HfPtSi2 (Pmmm)

HfPtSi2 was modelled from TiPtSi2 (Pmc21; itself made from TiSi by substitution) by replacing Ti by Hf.

We optimised the atoms and lattice with plane-wave PBEsol in VASP, keeping the symmetry.

Computing times, on virtual CPUs of a shared server
Method | k-points | One run
PBEsol (VASP) | 11×10×9 | 1.7 min on 1 CPU
SCAN (VASP) | 11×10×9 | 6.2 min on 1 CPU
One run is the wall time to compute the 4-atom cell from scratch, at fixed geometry with those k-points, plus any analysis of its bands, orbitals and charges, which differs between methods.

A machine-learned potential finds that this structure, once disturbed, distorts and gains at least 55 meV per atom. The density of states is a broadened average over interpolated bands, and can be 20% or more from the value at the Fermi level itself. The Fermi velocity is from interpolated bands, which at times puts it 10 to 20% too low.

data_HfPtSi2
_symmetry_space_group_name_H-M 'Pmmm'
_symmetry_Int_Tables_number 47
_cell_length_a 3.624
_cell_length_b 4
_cell_length_c 4.189
_cell_angle_alpha 90
_cell_angle_beta 90
_cell_angle_gamma 90
loop_
_atom_site_label
_atom_site_fract_x
_atom_site_fract_y
_atom_site_fract_z
Si1 0 0.5 0
Si2 0 0 0.5
Hf1 0.5 0.5 0.5
Pt1 0.5 0 0

Property | PBEsol
Formation energy (eV/atom) | −0.640
Volume per atom (Å³) | 15.18
Density of states at E_F (states/eV per atom) | 0.50
Highest phonon at Γ (cm⁻¹) | 336
Mean Fermi velocity (10⁵ m/s) | 5.7

It has no band gap in PBEsol.

At 0 K, PBEsol finds no imaginary vibration at the zone centre. The machine-learned potential PET-MAD-S 1.6 relaxes the crystal into a higher symmetry, or very nearly so.